Crystal record: ZrNbSi (Ima2)

This crystal was modelled from ZrWSi (Ima2; itself made from Ta2Si by substitution) by replacing W by Nb.

How was it computed?
The geometry is from r2SCAN (our DFT code, 500 eV cutoff) under symmetry constraints. Values from PBEsol (our DFT code) follow a separate relaxation.

Computing times, on virtual CPUs of a shared AMD EPYC server
Method | k-points | One run
r2SCAN (our DFT code) | 9×9×9 | 91 s on 1 CPU
PBEsol (our DFT code) | 9×9×9 | 54 s on 1 CPU
rSCAN (VASP) | 9×9×9 | not given
HSE06 (our DFT code) | 7×7×7 | 78 s on 4 CPUs
HSE03+SOC (our DFT code) | 7×7×7 | 5.5 min on 12 CPUs
PBEsol+DMFT (w2dynamics) | 8×8×8 | not given
One run is the wall time to compute the 6-atom cell from scratch, at fixed geometry with those k-points, plus any analysis of its bands, orbitals and charges, which differs between methods. DMFT's k-points and times are for primitive cells, which can have fewer atoms, and one run covers its bands and all the iterations of its loop.

The plasma energy is the unscreened one, from the bands' slopes on the Fermi surface, which was sampled on a fine grid of its own, and not on the k-mesh. It is not the plasmon's energy, which is shifted by transitions between bands. Among metals that have been measured, Drude fits to optical data mostly come within 10% of such values for simple and noble metals. They are up to about 40% lower for transition metals and their compounds, and lower still for strongly correlated ones. The mean over directions is a root mean square. The resistivity is only the part that phonons cause in a perfect, ordered crystal, by the Boltzmann equation with harmonic phonons and no thermal expansion. In tests, half of 74 compounds measured 1.1 to 2 times r2SCAN's value, or 1.2 to 2.1 times PBEsol's, in part from their defects. A quarter measured more, carbides often several times as much, and a few about a third less than was computed. The mean over directions is the inverse of the mean conductivity, and is near a polycrystal's value.

Where are the atoms?
The crystal is orthorhombic (Ima2). Its primitive cell in JSON:
{"lattice_angstrom": [[-2.6036, 3.1988, 3.189], [2.6036, -3.1988, 3.189], [2.6036, 3.1988, -3.189]], "species": ["Si", "Si", "Zr", "Zr", "Nb", "Nb"], "fractional": [[0.2448, 0.7448, 0.5], [0.2448, 0.2448, 0.0], [0.7487, 0.8428, 0.4059], [0.437, 0.3428, 0.5941], [0.7475, 0.1624, 0.0851], [0.0773, 0.6624, 0.9149]]}

What does the calculation predict?
Formation energy (eV/atom): r2SCAN gives −0.718, PBEsol gives −0.728
Volume per atom (Å³): r2SCAN gives 17.71, PBEsol gives 17.29
Resistivity from phonons at 300 K (mean over directions), in μΩ cm: r2SCAN gives 29.1, PBEsol gives 28.2
Drude plasma energy (mean over directions), in eV: r2SCAN gives 3.81, PBEsol gives 3.82

It has no band gap in r2SCAN, and the states at the Fermi level are mainly Nb d and Zr d. It has none in HSE06 or HSE03+SOC either. GAM in the program VASP disagrees on the formation energy, giving −0.989 eV/atom. Dynamical mean-field theory (PBEsol+DMFT in w2dynamics; U = 3 eV and J = 0.48 eV on Nb d) describes the paramagnet at 600 K. Such results depend on U and J. The paramagnet is a Fermi liquid. It has a mass enhancement of 1.1 and no large unscreened d moment.

What is known of its stability?
At 0 K, r2SCAN finds no imaginary vibration in a supercell of 48 atoms.